Relaxed structures: WO3

Shear strain was applied to WO3 between [110] and [001]. The strain is the decrease of the right angle between them, in hundredths of a radian. Only the atoms relaxed in the strained cells.

WO3 (Pm-3m), relaxed in MS0 (VASP):
{"group": "Pm-3m", "cell": {"a": 3.809}, "sites": [["O", "3d", 0, 0, 0.5], ["W", "1a", 0, 0, 0]]}

WO3 (Pm-3m), +1.5% shear strain between [110] and [001], relaxed in HSE06 (VASP):
{"group": "C2/m", "cell": {"a": 5.36, "b": 5.36, "c": 3.79, "beta": 90.86}, "sites": [["O", "2c", 0, 0, 0.5], ["O", "4e", 0.25, 0.25, 0], ["W", "2a", 0, 0, 0]]}

WO3 (Pm-3m), +1.5% shear strain between [110] and [001], relaxed in PBEsol (GPAW):
{"group": "C2/m", "cell": {"a": 5.376, "b": 5.376, "c": 3.801, "beta": 90.86}, "sites": [["O", "2c", 0, 0, 0.5], ["O", "4e", 0.25, 0.25, 0], ["W", "2a", 0, 0, 0]]}

WO3 (Pm-3m), +1.5% shear strain between [110] and [001], relaxed in r2SCAN (VASP):
{"group": "C2/m", "cell": {"a": 5.385, "b": 5.385, "c": 3.808, "beta": 90.86}, "sites": [["O", "2c", 0, 0, 0.5], ["O", "4e", 0.25, 0.25, 0], ["W", "2a", 0, 0, 0]]}

WO3 (Pm-3m), +1.5% shear strain between [110] and [001], relaxed in LDA (Quantum ESPRESSO):
{"group": "C2/m", "cell": {"a": 5.354, "b": 5.354, "c": 3.786, "beta": 90.86}, "sites": [["O", "2c", 0, 0, 0.5], ["O", "4e", 0.25, 0.25, 0], ["W", "2a", 0, 0, 0]]}

WO3 (Pm-3m), +1.5% shear strain between [110] and [001], relaxed in MS0 (VASP):
{"group": "C2/m", "cell": {"a": 5.387, "b": 5.386, "c": 3.809, "beta": 90.86}, "sites": [["O", "2c", 0, 0, 0.5], ["O", "4e", 0.25, 0.25, 0], ["W", "2a", 0, 0, 0]]}

WO3 (Pm-3m), +3% shear strain between [110] and [001], relaxed in HSE06 (VASP):
{"group": "C2/m", "cell": {"a": 5.36, "b": 5.36, "c": 3.79, "beta": 91.72}, "sites": [["O", "2c", 0, 0, 0.5], ["O", "4e", 0.25, 0.25, 0], ["W", "2a", 0, 0, 0]]}

WO3 (Pm-3m), +3% shear strain between [110] and [001], relaxed in PBEsol (GPAW):
{"group": "C2/m", "cell": {"a": 5.376, "b": 5.376, "c": 3.802, "beta": 91.72}, "sites": [["O", "2c", 0, 0, 0.5], ["O", "4e", 0.25, 0.25, 0], ["W", "2a", 0, 0, 0]]}

WO3 (Pm-3m), +3% shear strain between [110] and [001], relaxed in r2SCAN (VASP):
{"group": "C2/m", "cell": {"a": 5.386, "b": 5.385, "c": 3.808, "beta": 91.72}, "sites": [["O", "2c", 0, 0, 0.5], ["O", "4e", 0.25, 0.25, 0], ["W", "2a", 0, 0, 0]]}

WO3 (Pm-3m), +3% shear strain between [110] and [001], relaxed in LDA (Quantum ESPRESSO):
{"group": "C2/m", "cell": {"a": 5.355, "b": 5.354, "c": 3.787, "beta": 91.72}, "sites": [["O", "2c", 0, 0, 0.5], ["O", "4e", 0.25, 0.25, 0], ["W", "2a", 0, 0, 0]]}

WO3 (Pm-3m), +3% shear strain between [110] and [001], relaxed in MS0 (VASP):
{"group": "C2/m", "cell": {"a": 5.387, "b": 5.386, "c": 3.809, "beta": 91.72}, "sites": [["O", "2c", 0, 0, 0.5], ["O", "4e", 0.25, 0.25, 0], ["W", "2a", 0, 0, 0]]}

WO3 (Pm-3m), +4.5% shear strain between [110] and [001], relaxed in HSE06 (VASP):
{"group": "C2/m", "cell": {"a": 5.361, "b": 5.36, "c": 3.791, "beta": 92.58}, "sites": [["O", "2c", 0, 0, 0.5], ["O", "4e", 0.25, 0.25, 0], ["W", "2a", 0, 0, 0]]}

WO3 (Pm-3m), +4.5% shear strain between [110] and [001], relaxed in PBEsol (GPAW):
{"group": "C2/m", "cell": {"a": 5.377, "b": 5.376, "c": 3.802, "beta": 92.58}, "sites": [["O", "2c", 0, 0, 0.5], ["O", "4e", 0.25, 0.25, 0], ["W", "2a", 0, 0, 0]]}

WO3 (Pm-3m), +4.5% shear strain between [110] and [001], relaxed in r2SCAN (VASP):
{"group": "C2/m", "cell": {"a": 5.386, "b": 5.385, "c": 3.809, "beta": 92.58}, "sites": [["O", "2c", 0, 0, 0.5], ["O", "4e", 0.25, 0.25, 0], ["W", "2a", 0, 0, 0]]}

WO3 (Pm-3m), +4.5% shear strain between [110] and [001], relaxed in LDA (Quantum ESPRESSO):
{"group": "C2/m", "cell": {"a": 5.356, "b": 5.354, "c": 3.787, "beta": 92.58}, "sites": [["O", "2c", 0, 0, 0.5], ["O", "4e", 0.25, 0.25, 0], ["W", "2a", 0, 0, 0]]}

WO3 (Pm-3m), +4.5% shear strain between [110] and [001], relaxed in MS0 (VASP):
{"group": "C2/m", "cell": {"a": 5.388, "b": 5.386, "c": 3.81, "beta": 92.58}, "sites": [["O", "2c", 0, 0, 0.5], ["O", "4e", 0.25, 0.25, 0], ["W", "2a", 0, 0, 0]]}
